Relaxed structures: ScHfZnIn

In ScHfZnIn, every In atom was replaced by Ga, Cd or Sn. Each began in the structure of ScHfZnIn, and the atoms and the lattice relaxed within its symmetry.

ScHfZnIn (P4mm), relaxed in rev-vdW-DF2 (VASP):
{"group": "P4mm", "cell": {"a": 3.168, "c": 7.855}, "sites": [["Hf", "1a", 0, 0, 0.4578], ["In", "1b", 0.5, 0.5, 0.7303], ["Sc", "1a", 0, 0, 0], ["Zn", "1b", 0.5, 0.5, 0.2317]]}

ScHfZnIn (P4mm), relaxed in r2SCAN+rVV10 (VASP):
{"group": "P4mm", "cell": {"a": 3.164, "c": 7.855}, "sites": [["Hf", "1a", 0, 0, 0.4576], ["In", "1b", 0.5, 0.5, 0.7289], ["Sc", "1a", 0, 0, 0.0003], ["Zn", "1b", 0.5, 0.5, 0.233]]}

ScHfZnIn (P4mm), relaxed in MS0 (VASP):
{"group": "P4mm", "cell": {"a": 3.156, "c": 7.893}, "sites": [["Hf", "1a", 0, 0, 0.4574], ["In", "1b", 0.5, 0.5, 0.7273], ["Sc", "1a", 0, 0, 0.9997], ["Zn", "1b", 0.5, 0.5, 0.2354]]}

ScHfZnGa (P4mm), relaxed in PBEsol (our DFT code):
{"group": "P4mm", "cell": {"a": 3.257, "c": 6.647}, "sites": [["Ga", "1b", 0.5, 0.5, 0.7323], ["Hf", "1a", 0, 0, 0.4761], ["Sc", "1a", 0, 0, 0.9831], ["Zn", "1b", 0.5, 0.5, 0.2283]]}

ScHfZnGa (P4mm), relaxed in rev-vdW-DF2 (VASP):
{"group": "P4mm", "cell": {"a": 3.278, "c": 6.687}, "sites": [["Ga", "1b", 0.5, 0.5, 0.7324], ["Hf", "1a", 0, 0, 0.4764], ["Sc", "1a", 0, 0, 0.9828], ["Zn", "1b", 0.5, 0.5, 0.2283]]}

ScHfZnGa (P4mm), relaxed in r2SCAN+rVV10 (VASP):
{"group": "P4mm", "cell": {"a": 3.278, "c": 6.664}, "sites": [["Ga", "1b", 0.5, 0.5, 0.7308], ["Hf", "1a", 0, 0, 0.4764], ["Sc", "1a", 0, 0, 0.9828], ["Zn", "1b", 0.5, 0.5, 0.2297]]}

ScHfZnGa (P4mm), relaxed in MS0 (VASP):
{"group": "P4mm", "cell": {"a": 3.291, "c": 6.637}, "sites": [["Ga", "1b", 0.5, 0.5, 0.7292], ["Hf", "1a", 0, 0, 0.4771], ["Sc", "1a", 0, 0, 0.9837], ["Zn", "1b", 0.5, 0.5, 0.2299]]}

ScHfZnCd (P4mm), relaxed in PBEsol (our DFT code):
{"group": "P4mm", "cell": {"a": 3.24, "c": 7.271}, "sites": [["Cd", "1b", 0.5, 0.5, 0.7326], ["Hf", "1a", 0, 0, 0.4583], ["Sc", "1a", 0, 0, 0.9997], ["Zn", "1b", 0.5, 0.5, 0.2293]]}

ScHfZnCd (P4mm), relaxed in rev-vdW-DF2 (VASP):
{"group": "P4mm", "cell": {"a": 3.261, "c": 7.314}, "sites": [["Cd", "1b", 0.5, 0.5, 0.7328], ["Hf", "1a", 0, 0, 0.4581], ["Sc", "1a", 0, 0, 0.9998], ["Zn", "1b", 0.5, 0.5, 0.2291]]}

ScHfZnCd (P4mm), relaxed in r2SCAN+rVV10 (VASP):
{"group": "P4mm", "cell": {"a": 3.277, "c": 7.234}, "sites": [["Cd", "1b", 0.5, 0.5, 0.7316], ["Hf", "1a", 0, 0, 0.4587], ["Sc", "1a", 0, 0, 0.9989], ["Zn", "1b", 0.5, 0.5, 0.2306]]}

ScHfZnCd (P4mm), relaxed in MS0 (VASP):
{"group": "P4mm", "cell": {"a": 3.283, "c": 7.235}, "sites": [["Cd", "1b", 0.5, 0.5, 0.7297], ["Hf", "1a", 0, 0, 0.4585], ["Sc", "1a", 0, 0, 0.997], ["Zn", "1b", 0.5, 0.5, 0.2346]]}

ScHfZnSn (P4mm), relaxed in PBEsol (our DFT code):
{"group": "P4mm", "cell": {"a": 3.095, "c": 8.149}, "sites": [["Hf", "1a", 0, 0, 0.4571], ["Sc", "1a", 0, 0, 0.0041], ["Sn", "1b", 0.5, 0.5, 0.7282], ["Zn", "1b", 0.5, 0.5, 0.2304]]}

ScHfZnSn (P4mm), relaxed in rev-vdW-DF2 (VASP):
{"group": "P4mm", "cell": {"a": 3.117, "c": 8.201}, "sites": [["Hf", "1a", 0, 0, 0.4573], ["Sc", "1a", 0, 0, 0.0039], ["Sn", "1b", 0.5, 0.5, 0.7284], ["Zn", "1b", 0.5, 0.5, 0.2302]]}

ScHfZnSn (P4mm), relaxed in r2SCAN+rVV10 (VASP):
{"group": "P4mm", "cell": {"a": 3.115, "c": 8.196}, "sites": [["Hf", "1a", 0, 0, 0.4567], ["Sc", "1a", 0, 0, 0.0047], ["Sn", "1b", 0.5, 0.5, 0.727], ["Zn", "1b", 0.5, 0.5, 0.2314]]}

ScHfZnCd (P4mm), held on the lattice of ScHfZnIn, relaxed in r2SCAN (our DFT code):
{"group": "P4mm", "cell": {"a": 3.173, "c": 7.886}, "sites": [["Cd", "1b", 0.5, 0.5, 0.73], ["Hf", "1a", 0, 0, 0.4572], ["Sc", "1a", 0, 0, 0.9999], ["Zn", "1b", 0.5, 0.5, 0.2327]]}

ScHfZnCd (P4mm), held on the lattice of ScHfZnIn, relaxed in PBEsol (our DFT code):
{"group": "P4mm", "cell": {"a": 3.15, "c": 7.794}, "sites": [["Cd", "1b", 0.5, 0.5, 0.7307], ["Hf", "1a", 0, 0, 0.4576], ["Sc", "1a", 0, 0, 0.9998], ["Zn", "1b", 0.5, 0.5, 0.2317]]}

ScHfZnCd (P4mm), held on the lattice of ScHfZnIn, relaxed in rev-vdW-DF2 (VASP):
{"group": "P4mm", "cell": {"a": 3.168, "c": 7.856}, "sites": [["Cd", "1b", 0.5, 0.5, 0.7309], ["Hf", "1a", 0, 0, 0.4575], ["Sc", "1a", 0, 0, 0.9999], ["Zn", "1b", 0.5, 0.5, 0.2315]]}

ScHfZnCd (P4mm), held on the lattice of ScHfZnIn, relaxed in r2SCAN+rVV10 (VASP):
{"group": "P4mm", "cell": {"a": 3.164, "c": 7.856}, "sites": [["Cd", "1b", 0.5, 0.5, 0.7296], ["Hf", "1a", 0, 0, 0.4574], ["Sc", "1a", 0, 0, 0.9996], ["Zn", "1b", 0.5, 0.5, 0.2332]]}

ScHfZnCd (P4mm), held on the lattice of ScHfZnIn, relaxed in MS0 (VASP):
{"group": "P4mm", "cell": {"a": 3.159, "c": 7.875}, "sites": [["Cd", "1b", 0.5, 0.5, 0.7298], ["Hf", "1a", 0, 0, 0.4582], ["Sc", "1a", 0, 0, 0.9991], ["Zn", "1b", 0.5, 0.5, 0.2327]]}
